Relaxed structures: Sr2HfZrO6

In Sr2HfZrO6, every Sr atom was replaced by Mg, Ba or Pb. Each began in the structure of Sr2HfZrO6, and the atoms and the lattice relaxed within its symmetry.

Mg2HfZrO6 (I4/m), unstable to distortion according to a learned potential, relaxed in PBE (VASP):
{"group": "I4/m", "cell": {"a": 5.6, "c": 8.001}, "sites": [["Hf", "2a", 0, 0, 0], ["Mg", "4d", 0, 0.5, 0.25], ["O", "4e", 0, 0, 0.2493], ["O", "8h", 0.159, 0.3379, 0], ["Zr", "2b", 0, 0, 0.5]]}

Pb2HfZrO6 (I4/m), unstable to distortion according to a learned potential, relaxed in PBE (VASP):
{"group": "I4/m", "cell": {"a": 5.834, "c": 8.398}, "sites": [["Hf", "2a", 0, 0, 0], ["O", "4e", 0, 0, 0.2488], ["O", "8h", 0.1986, 0.2989, 0], ["Pb", "4d", 0, 0.5, 0.25], ["Zr", "2b", 0, 0, 0.5]]}

Ba2HfZrO6 (I4/m), held on the lattice of Sr2HfZrO6, relaxed in PBE (VASP):
{"group": "I4/m", "cell": {"a": 5.797, "c": 8.364}, "sites": [["Ba", "4d", 0, 0.5, 0.25], ["Hf", "2a", 0, 0, 0], ["O", "4e", 0, 0, 0.2487], ["O", "8h", 0.2264, 0.2715, 0], ["Zr", "2b", 0, 0, 0.5]]}
